Crystal record: RbK3Cl4 (C2/m)

This crystal was derived from CsK3Cl4 (C2/m; itself made from KCl by substitution) by replacing Cs by Rb.

The geometry is from PBE (VASP, 520 eV cutoff) under symmetry constraints. Single-point runs followed with the hybrid HSE06@PBE (GPAW) and r2SCAN (VASP). Values from the machine-learned potential PET-OMat-S follow a separate relaxation.

Computing times, on virtual CPUs of a shared server
Method | k-points | One run
PBE (VASP) | 6×6×4 | not given
r2SCAN (VASP) | 6×6×4 | not given
HSE06@PBE (GPAW) | 4×4×2 | 7 min on 4 CPUs
PET-OMat-S | n/a | under 1 s on 1 CPU
One run is the wall time to compute the 8-atom cell from scratch, at fixed geometry with those k-points, plus any analysis of its bands, orbitals and charges, which differs between methods.

Monoclinic, C2/m (No. 12), with a = 15.160 Å, b = 4.568 Å, c = 7.922 Å, β = 100.0°
Cl 4i (0.1258, 0, 0.382), 4i (0.3698, 0, 0.130)
K 2d (0, 1/2, 1/2), 4i (0.7484, 0, 0.251)
Rb 2a (0, 0, 0)

Rb has 6 Cl at 3.29 to 3.30 Å; K has 6 Cl at 3.18 to 3.24 Å.

At 0 K, PET-OMat-S finds no imaginary vibration in a supercell of 64 atoms.

Band gap (eV): PBE gives 4.97, HSE06@PBE gives 6.25, r2SCAN gives 5.60
Formation energy (eV/atom): PBE gives −1.977, PET-OMat-S gives −2.096
Volume per atom (Å³): PBE gives 33.76, PET-OMat-S gives 33.78
Bulk modulus (GPa): PET-OMat-S gives 15
Harmonic-mean electron mass (m_e): PBE gives 0.450
Harmonic-mean hole mass (m_e): PBE gives 1.82

In PBE the gap is direct; the valence edge is mainly Cl p; the conduction edge is mainly Cl s and K s.